Trigonal Nb2N3 from first principles

This crystal was derived from V2N3 (P-3m1) by replacing V by Nb.

PBEsol: plane-wave DFT, gave the structure
PET-OMat-S: machine-learned potential, relaxed for itself

Computing times, on virtual CPUs of a shared Intel Xeon (Granite Rapids) server
Method | k-points | One run
PBEsol | 16×16×6 | 26 s on 1 CPU
r2SCAN | 16×16×6 | 56 s on 1 CPU
PET-OMat-S | n/a | under 1 s on 1 CPU
One run is the wall time to compute the 5-atom cell from scratch, at fixed geometry with those k-points, plus any analysis of its bands, orbitals and charges, which differs between methods.

The density of states is a broadened average over interpolated bands, and can be 20% or more from the value at the Fermi level itself.

The crystal is trigonal (P-3m1). Its primitive cell in POSCAR format:
Nb2N3
1.0
3.0065 0 0
-1.5032 2.6037 0
0 0 6.557
N Nb
3 2
Direct
0 0 0.5
0 0 0.1048
0 0 0.8952
0.6667 0.3333 0.2979
0.3333 0.6667 0.7021

Formation energy (eV/atom): PBEsol gives −0.960, PET-OMat-S gives −0.768
Volume per atom (Å³): PBEsol gives 10.27, PET-OMat-S gives 10.68
Bulk modulus (GPa): PBEsol gives 318, PET-OMat-S gives 296
Density of states at E_F (states/eV per atom): PBEsol gives 0.36
Shear modulus (GPa): PBEsol gives 164, PET-OMat-S gives 167
Debye temperature from elasticity (K): PBEsol gives 720, PET-OMat-S gives 729
Highest phonon at Γ (cm⁻¹): PBEsol gives 1099, PET-OMat-S gives 1057

It has no band gap in PBEsol, and the states at the Fermi level are mainly Nb d.

A sample of this composition has been made, with a cell that fits Pnma (quoted by Zerr, 2026).

At 0 K, PBEsol finds no imaginary vibration at the zone centre.